Relaxed structures: Ti3CoAl8

One point defect at a time was put into Ti3CoAl8: Ti vacancy (next to 12 Al); Co-on-Ti antisite (next to 10 Al and 2 Co). The perfect cell has 24 atoms. Its lattice was held, and the atoms relaxed.

A neutral Ti vacancy (next to 12 Al) in Ti3CoAl8 (P2/m), 24-atom cell, relaxed in r2SCAN:
{"group": "C2/m", "cell": {"a": 11.081, "b": 7.809, "c": 8.759, "beta": 109.58}, "sites": [["Al", "4h", 0, 0.2493, 0.5], ["Al", "4i", 0.1027, 0.5, 0.3492], ["Al", "4i", 0.1036, 0, 0.3526], ["Al", "4i", 0.2486, 0, 0.0029], ["Al", "8j", 0.0759, 0.2443, 0.8399], ["Al", "8j", 0.1746, 0.2488, 0.1824], ["Co", "4f", 0.25, 0.25, 0.5], ["Ti", "2b", 0, 0.5, 0], ["Ti", "4i", 0.156, 0.5, 0.6691], ["Ti", "4i", 0.1569, 0, 0.6732]]}

A neutral Ti vacancy (next to 12 Al) in Ti3CoAl8 (P2/m), 24-atom cell, relaxed in PBEsol:
{"group": "C2/m", "cell": {"a": 11.048, "b": 7.792, "c": 8.742, "beta": 109.67}, "sites": [["Al", "4h", 0, 0.2493, 0.5], ["Al", "4i", 0.1049, 0.5, 0.3512], ["Al", "4i", 0.1061, 0, 0.3547], ["Al", "4i", 0.2486, 0, 0.0032], ["Al", "8j", 0.0746, 0.2434, 0.8408], ["Al", "8j", 0.1762, 0.249, 0.1838], ["Co", "4f", 0.25, 0.25, 0.5], ["Ti", "2b", 0, 0.5, 0], ["Ti", "4i", 0.1543, 0.5, 0.6702], ["Ti", "4i", 0.1554, 0, 0.6742]]}

A neutral Co-on-Ti antisite (next to 10 Al and 2 Co) in Ti3CoAl8 (P2/m), 24-atom cell, relaxed in r2SCAN:
24
Lattice="5.5402 -3.9044 -0.055 5.5402 3.9044 -0.055 -2.8531 0 8.2811" pbc="T T T"
Ti 5.572 0 -0.023
Al 4.22 -1.964 1.312
Al 4.22 1.964 1.312
Al 6.939 -1.986 1.455
Al 6.939 1.986 1.455
Ti 2.916 0 2.647
Ti 8.379 0 2.584
Al 5.673 0 2.836
Al 0.22 0 3.121
Al 4.173 -1.995 4.108
Co 6.906 -1.907 4.084
Co 6.906 1.907 4.084
Al 4.173 1.995 4.108
Al 2.439 0 5.243
Al 8.109 0 5.279
Ti 5.388 0 5.474
Co -0.436 0 5.7
Al 1.255 -1.892 6.658
Al 1.255 1.892 6.658
Al 4.021 -1.954 6.81
Al 4.021 1.954 6.81
Al -0.056 0 8.189
Al 5.476 0 8.167
Ti -2.835 0 8.269

A neutral Co-on-Ti antisite (next to 10 Al and 2 Co) in Ti3CoAl8 (P2/m), 24-atom cell, relaxed in PBEsol:
24
Lattice="5.5235 -3.896 -0.0602 5.5235 3.896 -0.0602 -2.8525 0 8.2631" pbc="T T T"
Ti 5.556 0 -0.024
Al 4.209 -1.961 1.303
Al 4.209 1.961 1.303
Al 6.92 -1.984 1.45
Al 6.92 1.984 1.45
Ti 2.911 0 2.636
Ti 8.359 0 2.564
Al 5.66 0 2.83
Al 0.224 0 3.123
Al 4.155 -1.989 4.093
Co 6.885 -1.899 4.064
Co 6.885 1.899 4.064
Al 4.155 1.989 4.093
Al 2.431 0 5.221
Al 8.07 0 5.251
Ti 5.366 0 5.457
Co -0.46 0 5.687
Al 1.241 -1.884 6.635
Al 1.241 1.884 6.635
Al 3.997 -1.947 6.793
Al 3.997 1.947 6.793
Al 5.452 0 8.14
Ti -2.835 0 8.248
Al -0.064 0 8.171
